Relaxed structures: SnGe9Si6

One point defect at a time was put into SnGe9Si6: Sn-on-Si antisite (site 5 of 6); Ge vacancy (site 7 of 9). The perfect cell has 48 atoms. Its lattice was held, and the atoms relaxed.

A neutral Sn-on-Si antisite (site 5 of 6) in SnGe9Si6 (R3m), 48-atom cell, relaxed in r2SCAN:
48
Lattice="0 -6.904 0 5.979 -3.452 0 0 -2.3013 26.0887" pbc="T T T"
Ge 3.986 -6.905 -0.001
Si 1.99 -8.055 0.754
Si 0.003 -4.603 0.754
Si 3.986 -4.602 0.754
Ge 1.99 -8.055 3.153
Ge 0.003 -4.603 3.153
Ge 3.986 -4.603 3.153
Si 3.986 -9.204 3.919
Si 1.994 -5.754 3.93
Si 5.978 -5.754 3.93
Sn 3.986 -9.205 6.499
Sn 1.994 -5.754 6.516
Sn -0.001 -2.302 6.516
Si 5.973 -10.353 7.509
Si 3.986 -6.911 7.511
Si 1.999 -3.449 7.509
Si 5.971 -10.351 9.84
Si 3.986 -6.913 9.841
Si 2.001 -3.447 9.84
Ge 1.978 -8.046 10.608
Ge 0.015 -4.594 10.608
Ge 3.986 -4.619 10.608
Ge 1.972 -8.043 13.059
Ge 0.021 -4.591 13.059
Ge 3.986 -4.626 13.059
Ge 3.986 -9.205 13.769
Ge 1.993 -5.753 13.938
Ge 0 -2.301 13.938
Sn 3.986 -9.205 16.349
Si 1.993 -5.753 16.354
Si 0 -2.301 16.354
Ge 0.133 -6.981 17.195
Ge 3.986 -6.75 17.195
Ge 1.86 -3.529 17.195
Si 0.02 -6.916 19.585
Si 3.986 -6.881 19.585
Si 1.973 -3.464 19.585
Ge 2.003 -8.061 20.353
Ge 5.969 -8.061 20.353
Ge 3.986 -4.591 20.352
Ge 2.002 -8.06 22.804
Ge 5.97 -8.06 22.804
Ge 3.986 -4.592 22.803
Ge 3.986 -9.206 23.641
Ge 1.993 -5.753 23.616
Ge 0 -2.301 23.616
Ge 1.994 -5.753 26.071
Ge 0 -2.301 26.071

A neutral Sn-on-Si antisite (site 5 of 6) in SnGe9Si6 (R3m), 48-atom cell, relaxed in PBEsol:
48
Lattice="0 -6.8952 0 5.9714 -3.4476 0 0 -2.2984 26.0326" pbc="T T T"
Ge 3.981 -6.896 0.007
Si 1.987 -8.045 0.756
Si 0.004 -4.598 0.756
Si 3.981 -4.595 0.756
Ge 1.987 -8.044 3.151
Ge 0.004 -4.597 3.151
Ge 3.981 -4.597 3.151
Si 3.981 -9.192 3.91
Si 1.992 -5.747 3.924
Si 5.97 -5.747 3.924
Sn 3.981 -9.193 6.48
Sn 1.991 -5.747 6.501
Sn 5.971 -5.747 6.501
Si 5.965 -10.339 7.49
Si 3.981 -6.903 7.493
Si 1.997 -3.444 7.49
Si 5.962 -10.337 9.817
Si 3.981 -6.906 9.819
Si 2 -3.442 9.817
Ge 1.975 -8.036 10.58
Ge 0.015 -4.588 10.58
Ge 3.981 -4.614 10.579
Ge 1.968 -8.032 13.028
Ge 0.022 -4.584 13.028
Ge 3.981 -4.622 13.028
Ge 3.981 -9.194 13.737
Ge 1.991 -5.746 13.907
Ge 0 -2.299 13.907
Sn 3.981 -9.194 16.315
Si 1.991 -5.746 16.316
Si 0 -2.298 16.316
Ge 0.135 -6.973 17.157
Ge 3.981 -6.74 17.157
Ge 1.856 -3.525 17.157
Si 0.02 -6.907 19.544
Si 3.981 -6.872 19.544
Si 1.97 -3.459 19.544
Ge 2.001 -8.051 20.307
Ge 5.96 -8.051 20.307
Ge 3.981 -4.584 20.306
Ge 2 -8.05 22.757
Ge 5.962 -8.05 22.757
Ge 3.981 -4.585 22.755
Ge 3.981 -9.194 23.597
Ge 1.991 -5.746 23.567
Ge 0 -2.298 23.567
Ge 1.991 -5.746 26.019
Ge 5.971 -5.746 26.019

A neutral Ge vacancy (site 7 of 9) in SnGe9Si6 (R3m), 48-atom cell, relaxed in r2SCAN:
47
Lattice="0 -6.904 0 5.979 -3.452 0 0 -2.3013 26.0887" pbc="T T T"
Si 2 -8.051 0.693
Si 0 -4.613 0.693
Si 3.979 -4.599 0.693
Ge 2.002 -8.05 3.122
Ge 0 -4.614 3.122
Ge 3.977 -4.598 3.122
Si 3.986 -9.206 3.927
Si 1.993 -5.754 3.927
Si 0 -2.302 3.902
Sn 3.985 -9.206 6.538
Sn 1.994 -5.754 6.538
Sn 0 -2.301 6.522
Si 0 -6.907 7.587
Si 3.99 -6.903 7.588
Si 1.989 -3.451 7.588
Si 0 -6.905 9.939
Si 3.988 -6.904 9.939
Si 1.991 -3.452 9.939
Ge 1.994 -8.054 10.733
Ge 0 -4.603 10.741
Ge 3.985 -4.602 10.733
Ge 1.993 -8.054 13.206
Ge 0 -4.603 13.219
Ge 3.986 -4.602 13.206
Ge 3.981 -9.208 14.061
Ge 1.998 -5.756 14.061
Ge 0 -2.295 14.061
Si 3.979 -9.208 16.48
Si 2 -5.756 16.48
Si 0 -2.292 16.479
Ge 0 -6.882 17.27
Ge 4.003 -6.913 17.27
Ge 1.976 -3.461 17.27
Si 0 -6.902 19.704
Si 3.986 -6.902 19.703
Si 1.993 -3.45 19.703
Ge 1.993 -8.053 20.451
Ge 0 -4.6 20.516
Ge 3.986 -4.601 20.451
Ge 1.992 -8.055 22.912
Ge 3.987 -4.603 22.912
Ge 4.258 -9.048 23.479
Ge 1.721 -5.596 23.479
Ge 0 -2.624 23.474
Ge 4.013 -9.191 25.986
Ge 1.966 -5.739 25.986
Ge 0 -2.334 25.983

A neutral Ge vacancy (site 7 of 9) in SnGe9Si6 (R3m), 48-atom cell, relaxed in PBEsol:
47
Lattice="0 -6.8952 0 5.9714 -3.4476 0 0 -2.2984 26.0326" pbc="T T T"
Si 2 -8.041 0.667
Si 0 -4.611 0.667
Si 3.972 -4.593 0.667
Ge 2.002 -8.039 3.096
Ge 0 -4.612 3.097
Ge 3.97 -4.591 3.096
Si 3.98 -9.195 3.906
Si 1.991 -5.747 3.906
Si 0 -2.299 3.871
Sn 3.98 -9.195 6.512
Sn 1.992 -5.748 6.512
Sn 0 -2.299 6.488
Si 0 -6.9 7.562
Si 3.986 -6.894 7.563
Si 1.985 -3.447 7.563
Si 0 -6.896 9.914
Si 3.983 -6.894 9.914
Si 1.988 -3.447 9.914
Ge 1.991 -8.043 10.707
Ge 0 -4.598 10.719
Ge 3.98 -4.596 10.707
Ge 1.991 -8.043 13.183
Ge 0 -4.597 13.201
Ge 3.98 -4.596 13.183
Ge 3.974 -9.197 14.046
Ge 1.997 -5.749 14.046
Ge 0 -2.29 14.045
Si 3.971 -9.197 16.465
Si 2.001 -5.749 16.465
Si 0 -2.285 16.465
Ge 0 -6.867 17.257
Ge 4.002 -6.905 17.256
Ge 1.969 -3.458 17.256
Si 0 -6.88 19.691
Si 3.991 -6.898 19.69
Si 1.981 -3.451 19.69
Ge 1.99 -8.042 20.422
Ge 3.981 -4.595 20.422
Ge 0 -4.593 20.576
Ge 1.99 -8.045 22.887
Ge 3.981 -4.598 22.887
Ge 4.32 -8.998 23.39
Ge 1.651 -5.55 23.39
Ge 0 -2.698 23.384
Ge 4.01 -9.179 25.901
Ge 1.962 -5.731 25.901
Ge 0 -2.335 25.898
